Relaxed structures: Co2ZnSn

Films of Co2ZnSn with (110) faces were cut to different thicknesses. Each has the bulk's composition, and bare surfaces. The in-plane lattice was held at the bulk's, and all atoms relaxed.

The (110) surface of Co2ZnSn (P4/mmm), 4.3 Å film, spin-polarized, relaxed in PBEsol (Quantum ESPRESSO):
8
Lattice="5.6675 0 0 0 4.2749 0 0 0 15.1391" pbc="T T F"
Sn 0 0 5.821
Zn 2.834 0 6.379
Co 1.229 2.137 6.939
Co 4.439 2.137 6.939
Co 1.229 0 8.2
Co 4.439 0 8.2
Zn 2.834 2.137 8.76
Sn 0 2.137 9.318

The (110) surface of Co2ZnSn (P4/mmm), 6.4 Å film, relaxed in PBEsol (Quantum ESPRESSO):
12
Lattice="5.6675 0 0 0 4.2749 0 0 0 17.2782" pbc="T T F"
Sn 0 0 6.224
Zn 2.834 0 6.55
Co 1.492 2.137 6.64
Co 4.175 2.137 6.64
Co 1.437 0 8.639
Co 4.231 0 8.639
Sn 0 2.137 8.639
Zn 2.834 2.137 8.639
Co 1.492 2.137 10.638
Co 4.175 2.137 10.638
Zn 2.834 0 10.729
Sn 0 0 11.055

The (110) surface of Co2ZnSn (P4/mmm), 8.6 Å film, spin-polarized, relaxed in PBEsol (Quantum ESPRESSO):
16
Lattice="5.6675 0 0 0 4.2749 0 0 0 19.4173" pbc="T T F"
Sn 0 0 6.205
Zn 2.834 0 6.506
Co 1.508 2.137 6.676
Co 4.16 2.137 6.676
Co 1.453 0 8.608
Co 4.214 0 8.608
Sn 0 2.137 8.644
Zn 2.834 2.137 8.741
Zn 2.834 0 10.676
Sn 0 0 10.774
Co 1.453 2.137 10.81
Co 4.214 2.137 10.81
Co 1.508 0 12.742
Co 4.16 0 12.742
Zn 2.834 2.137 12.912
Sn 0 2.137 13.212
